Relaxed structures: MnGe3S2Se2

Biaxial strain was applied to MnGe3S2Se2 in the (001) plane. Positive strain is tensile. Indices refer to the conventional cell of the ordered crystal (Imm2). On the tetragonal axes of the simpler crystal in which S and Se aren't told apart, (001) is of the type {001}. The atoms and the rest of the lattice relaxed, so that the only stress is the imposed one.

MnGe3S2Se2 (Imm2), -3% biaxial strain in the (001) plane, spin-polarized, relaxed in PBE (VASP):
{"group": "Imm2", "cell": {"a": 5.326, "b": 5.359, "c": 11.094}, "sites": [["Ge", "2a", 0, 0, 0.5124], ["Ge", "2a", 0, 0, 0.9992], ["Ge", "2b", 0, 0.5, 0.2506], ["Mn", "2b", 0, 0.5, 0.7647], ["S", "2a", 0, 0, 0.7418], ["S", "2b", 0, 0.5, 0.9894], ["Se", "2a", 0, 0, 0.2413], ["Se", "2b", 0, 0.5, 0.5006]]}

MnGe3S2Se2 (Imm2), -1.5% biaxial strain in the (001) plane, spin-polarized, relaxed in PBE (VASP):
{"group": "Imm2", "cell": {"a": 5.408, "b": 5.442, "c": 11.016}, "sites": [["Ge", "2a", 0, 0, 0.5115], ["Ge", "2a", 0, 0, 0.9986], ["Ge", "2b", 0, 0.5, 0.2489], ["Mn", "2b", 0, 0.5, 0.7617], ["S", "2a", 0, 0, 0.7429], ["S", "2b", 0, 0.5, 0.9891], ["Se", "2a", 0, 0, 0.2431], ["Se", "2b", 0, 0.5, 0.504]]}

MnGe3S2Se2 (Imm2), +1.5% biaxial strain in the (001) plane, spin-polarized, relaxed in PBE (VASP):
{"group": "Imm2", "cell": {"a": 5.573, "b": 5.607, "c": 10.922}, "sites": [["Ge", "2a", 0, 0, 0.5121], ["Ge", "2a", 0, 0, 0.999], ["Ge", "2b", 0, 0.5, 0.2458], ["Mn", "2b", 0, 0.5, 0.7595], ["S", "2a", 0, 0, 0.7433], ["S", "2b", 0, 0.5, 0.9887], ["Se", "2a", 0, 0, 0.2441], ["Se", "2b", 0, 0.5, 0.5074]]}

MnGe3S2Se2 (Imm2), +3% biaxial strain in the (001) plane, spin-polarized, relaxed in PBE (VASP):
{"group": "Imm2", "cell": {"a": 5.655, "b": 5.69, "c": 10.886}, "sites": [["Ge", "2a", 0, 0, 0.0001], ["Ge", "2a", 0, 0, 0.5133], ["Ge", "2b", 0, 0.5, 0.2443], ["Mn", "2b", 0, 0.5, 0.7588], ["S", "2a", 0, 0, 0.7426], ["S", "2b", 0, 0.5, 0.9885], ["Se", "2a", 0, 0, 0.2438], ["Se", "2b", 0, 0.5, 0.5087]]}

MnGe3S2Se2 (Imm2), +3% biaxial strain in the (001) plane, other dimensions held, spin-polarized, relaxed in PBE (VASP):
{"group": "Imm2", "cell": {"a": 5.655, "b": 5.69, "c": 10.962}, "sites": [["Ge", "2a", 0, 0, 0.0014], ["Ge", "2a", 0, 0, 0.5142], ["Ge", "2b", 0, 0.5, 0.2453], ["Mn", "2b", 0, 0.5, 0.7593], ["S", "2a", 0, 0, 0.7413], ["S", "2b", 0, 0.5, 0.988], ["Se", "2a", 0, 0, 0.2427], ["Se", "2b", 0, 0.5, 0.5078]]}
